HfZr3N4 (C2/m)

The starting structure is that of ZrN (Fm-3m), with 1/4 of the Zr replaced by Hf in one ordered arrangement.

The DFT code relaxed the cell in PBEsol, with the DFT code's soft PAW datasets, plane waves to 420 eV, Gaussian smearing of 0.1 eV. A copy was also relaxed with the machine-learned potential PET-OMat-S.

Computing times, on virtual CPUs of a shared Intel Xeon (Granite Rapids) server
Method | k-points | One run
PBEsol | 10×4×4 | 3.8 min on 1 CPU
r2SCAN | 10×4×4 | 2.4 min on 2 CPUs
PET-OMat-S | n/a | under 1 s on 1 CPU
One run is the wall time to compute the 16-atom cell from scratch, at fixed geometry with those k-points, plus any analysis of its bands, orbitals and charges, which differs between methods.

The density of states is a broadened average over interpolated bands, and can be 20% or more from the value at the Fermi level itself.

data_HfZr3N4
_symmetry_space_group_name_H-M 'C2/m'
_symmetry_Int_Tables_number 12
_cell_length_a 14.003
_cell_length_b 3.204
_cell_length_c 10.651
_cell_angle_alpha 90
_cell_angle_beta 128.45
_cell_angle_gamma 90
loop_
_atom_site_label
_atom_site_fract_x
_atom_site_fract_y
_atom_site_fract_z
N1 0.1227 0 0.3695
N2 0.3781 0 0.1257
N3 0.7472 0 0.2497
N4 0 0 0
N5 0 0.5 0.5
Zr1 0.0639 0 0.6878
Zr2 0.1897 0 0.0637
Zr3 0.3134 0 0.439
Hf1 0.5625 0 0.1874

Property | PBEsol | PET-OMat-S
Formation energy (eV/atom) | −1.924 | −1.819
Volume per atom (Å³) | 11.70 | 12.02
Bulk modulus (GPa) | 273 | 240
Density of states within 0.4 eV of E_F (states/eV per atom) | 0.31 | n/a
Shear modulus (GPa) | 157 | 130
Highest phonon at Γ (cm⁻¹) | 529 | 503

It has no band gap in PBEsol, and the states at the Fermi level are mainly Zr d.

At 0 K, PBEsol finds no imaginary vibration at the zone centre.